Magnetic moments of RbKNi2F6 (P4/mmm)

The starting structure is that of KMnF3 (P21/m), with Mn replaced by Ni, and the K on one of its sites replaced by Rb.

VASP relaxed the atoms and the lattice in PBE+U, with PBE PAW potentials (F, K_sv, Ni_pv, Rb_sv), a 520 eV cutoff, Gaussian smearing of 0.05 eV, U = 6.2 eV on Ni d and 4×3×4 k-points along the computed cell's own vectors. r2SCAN was run once at that geometry, with no U, from the same starting spins. The spins are collinear and spin–orbit coupling is left out, so no moment has an orbital part. An atom's moment is the part within a sphere round it, so the atoms' moments needn't add up to the cell's. In a test, such moments on V to Ni lay typically 0.2 to 0.4 μB from measured ordered moments. In a test, a search of spin orders like the one below ended with antiparallel spins for three in four known antiferromagnets, and with parallel ones for seven in eight ferromagnets.

Computing times, on virtual CPUs of a shared Intel Xeon server
Method | k-points | Work | Runs | Total CPU time
PBE+U (VASP) | 4×3×4 | 1 cell of 20 atoms, relaxed | 5 | 97 min
r2SCAN (VASP) | 4×3×4 | 1 cell of 20 atoms, fixed geometry | 1 | 46 min
A total includes any relaxation, mostly from another method's geometry, and further runs for band edges, spin states, other properties or references, whose cells and meshes can differ.

The PBE+U formation energy is against the pure elements, each relaxed by the same method but with no U on Ni. It includes the fitted corrections of Wang et al. (2021) that the Materials Project uses: −0.462 eV for each F and −2.541 eV for each Ni. In a test on known compounds, such values lay typically 0.05 eV per atom from measured enthalpies, and over 0.18 in one case of ten. It doesn't show whether the crystal is stable against other compounds.

The crystal is tetragonal (P4/mmm). Its 20-atom cell in extended XYZ format, in Å:
20
Lattice="5.7931 0 0.0014 0 8.1845 0 -0.0014 0 5.7931" pbc="T T T"
F 0 2.046 0
F 0 6.138 0
F 2.896 2.046 2.897
F 2.896 6.138 2.897
F 4.367 0 4.323
F 1.425 0 1.472
F 1.425 4.092 1.472
F 4.367 4.092 4.323
F 1.424 0 4.322
F 4.368 0 1.473
F 4.368 4.092 1.473
F 1.424 4.092 4.322
K -0.001 2.046 2.897
K -0.001 6.138 2.897
Ni 0 0 0
Ni 0 4.092 0
Ni 2.896 0 2.897
Ni 2.896 4.092 2.897
Rb 2.897 2.046 0.001
Rb 2.897 6.138 0.001

Spin moments in μB, in the same order of atoms:
PBE+U: 0.00 0.00 0.00 0.00 0.00 0.00 0.00 0.00 0.00 0.00 0.00 0.00 0.00 0.00 1.83 −1.83 −1.83 1.83 0.00 0.00
r2SCAN: 0.00 0.00 0.00 0.00 0.00 0.00 0.00 0.00 0.00 0.00 0.00 0.00 0.00 0.00 1.73 −1.73 −1.73 1.73 0.00 0.00

Property | Method and value
Net spin moment of the 20-atom cell | PBE+U gives 0.00 μB, r2SCAN gives 0.00 μB
Formation energy | PBE+U gives −2.656 eV/atom
Volume | PBE+U gives 13.73 Å³ per atom

In PBE+U the state given has antiparallel spins that cancel, and a gap at the computed k-points. Its spins started with sizes of 3 μB on Ni. The crystal was first relaxed from a start with parallel spins, and two other patterns of signs were then tried at that geometry. The lower lay 42 meV per atom of Ni below the first state, so it was relaxed in its turn and is the one given. The first had parallel spins, with a net moment of 8.00 μB for this cell. An order that wasn't tried may lie lower. The relaxation kept the symmetry of the atoms and their starting spins. Any distortions of under 0.02 Å were then averaged out. The crystal started in the space group P21/m and ended in P4/mmm. That change may belong to this one state at 0 K, and need not be seen in a sample.